Relaxed structures: In4ScAlAs5N

In In4ScAlAs5N, every Al atom was replaced by B, Y or Sb. Each began in the structure of In4ScAlAs5N, and the atoms and the lattice relaxed within its symmetry.

In4ScSbAs5N (P3m1), held on the lattice of In4ScAlAs5N, relaxed in PBEsol:
{"group": "P3m1", "cell": {"a": 4.117, "c": 20.337}, "sites": [["As", "1a", 0, 0, 0.3007], ["As", "1a", 0, 0, 0.9502], ["As", "1c", "2/3", "1/3", 0.1241], ["As", "1c", "2/3", "1/3", 0.4764], ["As", "1c", "2/3", "1/3", 0.7759], ["In", "1a", 0, 0, 0.1721], ["In", "1a", 0, 0, 0.8226], ["In", "1c", "2/3", "1/3", 0.3463], ["In", "1c", "2/3", "1/3", 0.6471], ["N", "1a", 0, 0, 0.6248], ["Sb", "1a", 0, 0, 0.5246], ["Sc", "1c", "2/3", "1/3", 0.9954]]}
